Crystal record: Mo2Zr2TiN5 (R-3m)

This crystal was derived from Hf2Zr2TiN5 (R-3m; itself made from HfN by substitution) by replacing Hf by Mo.

How was it computed?
The geometry is from PBEsol (Quantum ESPRESSO, 50 Ry cutoff) under symmetry constraints. Values from the machine-learned potential MACE-MPA-0 and SCAN (VASP) follow a separate relaxation.

Computing times, on virtual CPUs of a shared server
Method | k-points | One run
PBEsol (Quantum ESPRESSO) | 11×11×11 | 8.2 min on 8 CPUs
SCAN (VASP) | 11×11×11 | not given
MACE-MPA-0 | n/a | under 1 s on 1 CPU
One run is the wall time to compute the 10-atom cell from scratch, at fixed geometry with those k-points, plus any analysis of its bands, orbitals and charges, which differs between methods.

A machine-learned potential finds that this structure, once disturbed, distorts and gains at least 26 meV per atom. The density of states is a broadened average over interpolated bands, and can be 20% or more from the value at the Fermi level itself. A review of the runs doubts the density of states, as the k-mesh, or the interpolation on it, may be too coarse.

Where are the atoms?
The crystal is trigonal (R-3m). Its primitive cell in extended XYZ format, in Å:
10
Lattice="1.5493 2.6835 0 -1.5493 2.6835 0 0 -1.789 12.5675" pbc="T T T"
N 0 3.578 1.123
N 0 0 3.593
N 0 1.789 6.284
N 0 3.578 8.974
N 0 0 11.445
Ti 0 0 0
Zr 0 3.578 4.945
Zr 0 0 7.623
Mo 0 1.789 2.376
Mo 0 1.789 10.192

What does the calculation predict?
Formation energy (eV/atom): PBEsol gives −1.284, MACE-MPA-0 gives −1.104
Volume per atom (Å³): PBEsol gives 10.45, MACE-MPA-0 gives 11.05, SCAN gives 10.69
Bulk modulus (GPa): MACE-MPA-0 gives 245
Density of states at E_F (states/eV per atom): PBEsol gives 0.51, SCAN gives 0.48

It has no band gap in PBEsol.

What is known of its stability?
At 0 K, MACE-MPA-0 finds it unstable, with imaginary vibration in a supercell of 40 atoms (down to 127i cm⁻¹).